Monoclinic Sc6In3PN2 from first principles

Sc6In3PN2 was modelled from Sc2InN (R-3m) by replacing 33.3% of the N by P in an ordered pattern.

The geometry is from r2SCAN (500 eV cutoff) under symmetry constraints. Values from the hybrid HSE06 and PBEsol follow a separate relaxation.

Computing times, on virtual CPUs of a shared AMD EPYC server
Method | k-points | One run
r2SCAN | 7×7×4 | 90 s on 1 CPU
PBEsol | 7×7×4 | 61 s on 1 CPU
r2SCAN+D3(BJ) | 7×7×4 | 67 s on 1 CPU
HISS | 7×7×4 | 62 s on 8 CPUs
HSE06 | 7×7×4 | 66 s on 8 CPUs
One run is the wall time to compute the 12-atom cell from scratch, at fixed geometry with those k-points, plus any analysis of its bands, orbitals and charges, which differs between methods.

The formation energy's elemental references include orthorhombic P. HSE06 tends to make a metal's bands too wide and its moments too large, so a GGA is often nearer to measurement. The density of states is a broadened average over interpolated bands, and can be 20% or more from the value at the Fermi level itself.

The crystal is monoclinic (C2/m). Its primitive cell in POSCAR format:
Sc6In3PN2
1.0
-5.088 2.9405 -0.0018
5.0854 2.9361 0.0035
-1.6991 -0.981 -7.4903
P N Sc In
1 2 6 3
Direct
0.3333 0.1667 0.5
0.6678 0.8339 0.5
0.9989 0.4994 0.5
0.968 0.7443 0.3301
0.3333 0.4753 0.3305
0.6986 0.1097 0.3301
0.6986 0.589 0.6699
0.968 0.2237 0.6699
0.3333 0.858 0.6695
0.0124 0.0062 0
0.3333 0.6667 0
0.6543 0.3271 0

Property | r2SCAN | HSE06 | PBEsol
Formation energy (eV/atom) | −1.227 | −1.186 | −1.157
Volume per atom (Å³) | 18.66 | 18.60 | 18.15
Bulk modulus (GPa) | n/a | 94 | 93
Density of states within 0.4 eV of E_F (states/eV per atom) | 0.40 | 0.32 | 0.46
Shear modulus (GPa) | n/a | 60 | 56
Debye temperature from elasticity (K) | n/a | 432 | 417

It has no band gap in r2SCAN, and the states at the Fermi level are mainly Sc d. It has none in HISS or HSE06 either.

At 0 K, r2SCAN finds no imaginary vibration at the zone centre. Its r2SCAN energy of mixing from Sc2InN and Sc2InP in the R-3m structure is +32 meV/atom.